Relaxed structures: In2Ga3Sb5

In In2Ga3Sb5, one Sb atom in 15 (next to 4 In and 2 Sb) was replaced by Ge or Se. All runs used one cell of 30 atoms, in which the atoms and the lattice relaxed.

In2Ga3Sb5 (F222), relaxed in r2SCAN:
{"group": "F222", "cell": {"a": 3.163, "b": 7.94, "c": 40.013}, "sites": [["Ga", "4d", 0.25, 0.25, 0.75], ["Ga", "8h", 0.25, 0.25, 0.154], ["In", "8h", 0.25, 0.25, 0.5529], ["Sb", "4a", 0, 0, 0], ["Sb", "8g", 0, 0, 0.2018], ["Sb", "8g", 0, 0, 0.393]]}

In2Ga3Sb5 (F222), relaxed in PBEsol:
{"group": "F222", "cell": {"a": 3.109, "b": 7.89, "c": 39.794}, "sites": [["Ga", "4d", 0.25, 0.25, 0.75], ["Ga", "8h", 0.25, 0.25, 0.154], ["In", "8h", 0.25, 0.25, 0.553], ["Sb", "4a", 0, 0, 0], ["Sb", "8g", 0, 0, 0.2019], ["Sb", "8g", 0, 0, 0.3929]]}

In2Ga3Sb5 (F222), relaxed in r2SCAN+rVV10:
{"group": "F222", "cell": {"a": 3.142, "b": 7.898, "c": 39.795}, "sites": [["Ga", "4d", 0.25, 0.25, 0.75], ["Ga", "8h", 0.25, 0.25, 0.154], ["In", "8h", 0.25, 0.25, 0.5529], ["Sb", "4a", 0, 0, 0], ["Sb", "8g", 0, 0, 0.2018], ["Sb", "8g", 0, 0, 0.3931]]}

Ge substituting for Sb (next to 4 In and 2 Sb) in In2Ga3Sb5 (F222), 1 in 15, relaxed in r2SCAN:
{"group": "F222", "cell": {"a": 7.904, "b": 9.461, "c": 39.715}, "sites": [["Ga", "4d", 0.25, 0.25, 0.75], ["Ga", "8h", 0.25, 0.25, 0.1539], ["Ga", "8i", 0.25, 0.0965, 0.25], ["Ga", "16k", 0.2496, 0.0653, 0.8474], ["Ge", "4a", 0, 0, 0], ["In", "8h", 0.25, 0.25, 0.5528], ["In", "16k", 0.2355, 0.0809, 0.0498], ["Sb", "8f", 0, 0.1748, 0.5], ["Sb", "8g", 0, 0, 0.2029], ["Sb", "8g", 0, 0, 0.3963], ["Sb", "16k", 0.001, 0.1678, 0.8932], ["Sb", "16k", 0.0064, 0.1659, 0.7007]]}

Ge substituting for Sb (next to 4 In and 2 Sb) in In2Ga3Sb5 (F222), 1 in 15, relaxed in PBEsol:
{"group": "F222", "cell": {"a": 7.855, "b": 9.305, "c": 39.49}, "sites": [["Ga", "4d", 0.25, 0.25, 0.75], ["Ga", "8h", 0.25, 0.25, 0.1541], ["Ga", "8i", 0.25, 0.0842, 0.25], ["Ga", "16k", 0.2471, 0.078, 0.6527], ["Ge", "4a", 0, 0, 0], ["In", "8h", 0.25, 0.25, 0.5531], ["In", "16k", 0.2366, 0.0807, 0.0498], ["Sb", "8f", 0, 0.1747, 0.5], ["Sb", "8g", 0, 0, 0.2015], ["Sb", "8g", 0, 0, 0.396], ["Sb", "16k", 0.0015, 0.1665, 0.7015], ["Sb", "16k", 0.002, 0.1673, 0.1067]]}

Se substituting for Sb (next to 4 In and 2 Sb) in In2Ga3Sb5 (F222), 1 in 15, relaxed in r2SCAN:
{"group": "F222", "cell": {"a": 7.847, "b": 9.653, "c": 39.688}, "sites": [["Ga", "4d", 0.25, 0.25, 0.75], ["Ga", "8h", 0.25, 0.25, 0.1534], ["Ga", "8i", 0.25, 0.0536, 0.25], ["Ga", "16k", 0.242, 0.098, 0.6542], ["In", "8h", 0.25, 0.25, 0.5521], ["In", "16k", 0.2397, 0.0793, 0.052], ["Sb", "8f", 0, 0.15, 0.5], ["Sb", "8g", 0, 0, 0.199], ["Sb", "8g", 0, 0, 0.3917], ["Sb", "16k", 0.001, 0.1669, 0.8938], ["Sb", "16k", 0.008, 0.1679, 0.2967], ["Se", "4a", 0, 0, 0]]}

Se substituting for Sb (next to 4 In and 2 Sb) in In2Ga3Sb5 (F222), 1 in 15, relaxed in PBEsol:
{"group": "F222", "cell": {"a": 7.835, "b": 9.38, "c": 39.643}, "sites": [["Ga", "4d", 0.25, 0.25, 0.75], ["Ga", "8h", 0.25, 0.25, 0.1534], ["Ga", "8i", 0.25, 0.0708, 0.25], ["Ga", "16k", 0.2445, 0.0853, 0.6538], ["In", "8h", 0.25, 0.25, 0.5521], ["In", "16k", 0.2387, 0.0811, 0.0516], ["Sb", "8f", 0, 0.1552, 0.5], ["Sb", "8g", 0, 0, 0.2004], ["Sb", "8g", 0, 0, 0.3932], ["Sb", "16k", 0.0024, 0.1674, 0.8933], ["Sb", "16k", 0.0029, 0.1673, 0.2976], ["Se", "4a", 0, 0, 0]]}

Se substituting for Sb (next to 4 In and 2 Sb) in In2Ga3Sb5 (F222), 1 in 15, relaxed in r2SCAN+rVV10:
{"group": "F222", "cell": {"a": 7.811, "b": 9.569, "c": 39.507}, "sites": [["Ga", "4d", 0.25, 0.25, 0.75], ["Ga", "8h", 0.25, 0.25, 0.1534], ["Ga", "8i", 0.25, 0.0545, 0.25], ["Ga", "16k", 0.2422, 0.0972, 0.6541], ["In", "8h", 0.25, 0.25, 0.5521], ["In", "16k", 0.2402, 0.0795, 0.052], ["Sb", "8f", 0, 0.1513, 0.5], ["Sb", "8g", 0, 0, 0.1991], ["Sb", "8g", 0, 0, 0.392], ["Sb", "16k", 0.0009, 0.1667, 0.8938], ["Sb", "16k", 0.0082, 0.1679, 0.2968], ["Se", "4a", 0, 0, 0]]}
